Computed properties of Fe2CoPt (Cmmm)

This crystal was derived from Fe2CoNi (Cmmm; itself made from Ni by substitution) by replacing Ni by Pt.

Structure relaxed by PBEsol in the program Quantum ESPRESSO. Relaxed separately: the machine-learned potential MACE-MPA-0 and PBE (VASP).

Computing times, on virtual CPUs of a shared server
Method | k-points | One run
PBEsol (Quantum ESPRESSO) | 9×9×15 | 2.9 min on 8 CPUs
PBE (VASP) | 9×9×15 | not given
TPSS (VASP) | 9×9×15 | not given
MACE-MPA-0 | n/a | 1.3 s on 1 CPU
One run is the wall time to compute the 4-atom cell from scratch, at fixed geometry with those k-points, plus any analysis of its bands, orbitals and charges, which differs between methods.

The density of states is a broadened average over interpolated bands, and can be 20% or more from the value at the Fermi level itself. The Fermi velocity is from interpolated bands, which at times puts it 10 to 20% too low. Bulk Fe2CoPt was computed with parallel spins. At its relaxed geometry under PBEsol, one antiparallel start ends about 85 meV per magnetic atom higher, and no other order was tried.

The crystal is orthorhombic (Cmmm). Its primitive cell in POSCAR format:
Fe2CoPt
1.0
2.5931 -3.6067 0
2.5931 3.6067 0
0 0 2.6181
Fe Co Pt
2 1 1
Direct
0 0.5 0.5
0.5 0 0.5
0.5 0.5 0
0 0 0

At 0 K, MACE-MPA-0 finds no imaginary vibration in a supercell of 64 atoms.

Property | PBEsol | MACE-MPA-0 | PBE
Formation energy (eV/atom) | −0.056 | −0.082 | −0.071
Spin moment per atom (μB) | 1.84 | n/a | 1.86
Volume per atom (Å³) | 12.24 | 12.99 | 12.80
Bulk modulus (GPa) | n/a | 208 | n/a
Density of states at E_F (states/eV per atom) | 0.89 | n/a | 0.95
Mean Fermi velocity (10⁵ m/s) | 3.1 | n/a | 2.9

It has no band gap in PBEsol, and the states at the Fermi level are mainly Fe d and Co d.